Relaxed structures: GdCuAl3

Films of GdCuAl3 with (100) faces were cut to different thicknesses. Each has the bulk's composition, and bare surfaces. The in-plane lattice was held at the bulk's, and all atoms relaxed.

GdCuAl3 (I4mm), spin-polarized, relaxed in PBEsol (VASP):
{"group": "I4mm", "cell": {"a": 4.131, "c": 10.558}, "sites": [["Al", "2a", 0, 0, 0.5911], ["Al", "4b", 0, 0.5, 0.2511], ["Cu", "2a", 0, 0, 0.3708], ["Gd", "2a", 0, 0, 0.9998]]}

The (100) surface of GdCuAl3 (I4mm), 4.1 Å film, spin-polarized, relaxed in PBEsol (VASP):
10
Lattice="10.5583 0 0 0 4.1307 0 0 0 15.0654" pbc="T T F"
Al 1.078 2.065 6.249
Al 2.745 0 6.482
Cu 9.187 2.065 6.473
Al 7.77 0 6.583
Gd 5.235 2.065 6.88
Gd 10.514 0 8.186
Al 2.491 2.065 8.483
Cu 3.907 0 8.592
Al 8.024 2.065 8.584
Al 6.357 0 8.816

The (100) surface of GdCuAl3 (I4mm), 6.2 Å film, spin-polarized, relaxed in PBEsol (VASP):
15
Lattice="10.5583 0 0 0 4.1307 0 0 0 17.1309" pbc="T T F"
Al 1.099 2.065 6.328
Al 2.754 0 6.401
Al 7.886 0 6.553
Gd 5.171 2.065 6.584
Cu 9.246 2.065 6.61
Gd 0.038 0 8.565
Cu 3.855 0 8.565
Al 6.174 0 8.565
Al 2.571 2.065 8.565
Al 7.816 2.065 8.565
Gd 5.171 2.065 10.547
Cu 9.246 2.065 10.521
Al 7.886 0 10.578
Al 2.754 0 10.729
Al 1.099 2.065 10.803

The (100) surface of GdCuAl3 (I4mm), 8.3 Å film, spin-polarized, relaxed in PBEsol (VASP):
20
Lattice="10.5583 0 0 0 4.1307 0 0 0 19.1963" pbc="T T F"
Al 1.098 2.065 6.294
Al 2.752 0 6.474
Al 7.815 0 6.5
Cu 9.205 2.065 6.523
Gd 5.24 2.065 6.627
Gd 10.528 0 8.425
Al 2.63 2.065 8.51
Al 7.883 2.065 8.549
Cu 3.919 0 8.606
Al 6.24 0 8.64
Al 2.604 0 10.647
Al 0.961 2.065 10.556
Cu 9.198 2.065 10.59
Al 7.909 0 10.686
Gd 5.249 2.065 10.772
Gd 10.52 0 12.569
Cu 3.925 0 12.674
Al 2.536 2.065 12.696
Al 8.031 2.065 12.723
Al 6.377 0 12.902
